Relaxed structures: Al2NP

Films of Al2NP with (11-20) faces were cut to different thicknesses. Each has the bulk's composition, and bare surfaces. Indices refer to the conventional cell of the ordered crystal (P3m1). The in-plane lattice was held at the bulk's, and all atoms relaxed.

The (11-20) surface of Al2NP (P3m1), 3.5 Å film, relaxed in PBE (Quantum ESPRESSO):
8
Lattice="5.7917 0 0 0 6.0424 0 0 0 14.7441" pbc="T T F"
P 3.7 4.782 5.983
Al 5.76 4.784 7.021
N 0.856 0.253 7.369
Al 2.657 0.252 7.37
N 0.856 3.274 7.376
Al 2.657 3.273 7.374
Al 5.76 1.763 7.723
P 3.7 1.761 8.761

The (11-20) surface of Al2NP (P3m1), 5.2 Å film, relaxed in PBE (Quantum ESPRESSO):
12
Lattice="5.7917 0 0 0 6.0424 0 0 0 16.4882" pbc="T T F"
P 3.62 5.213 6.067
Al 2.623 3.23 6.639
N 0.816 3.111 6.776
Al 5.78 4.745 6.868
P 3.702 1.928 8.244
Al 0.335 1.974 8.244
Al 2.689 5.86 8.244
N 0.725 5.979 8.244
Al 5.78 4.745 9.62
N 0.816 3.111 9.712
Al 2.623 3.23 9.849
P 3.62 5.213 10.421

The (11-20) surface of Al2NP (P3m1), 7.0 Å film, relaxed in PBE (Quantum ESPRESSO):
16
Lattice="5.7917 0 0 0 6.0424 0 0 0 18.2323" pbc="T T F"
P 3.631 5.157 5.921
Al 2.621 3.285 6.758
N 0.825 3.192 7.015
Al 5.675 4.768 7.023
Al 2.66 5.921 7.982
N 0.74 6.019 8.195
Al 0.323 1.949 8.307
P 3.679 1.935 8.307
Al 0.323 4.971 9.926
P 3.679 4.956 9.925
N 0.74 2.998 10.038
Al 2.66 2.9 10.251
N 0.825 0.171 11.217
Al 5.675 1.746 11.209
Al 2.621 0.263 11.475
P 3.631 2.136 12.311
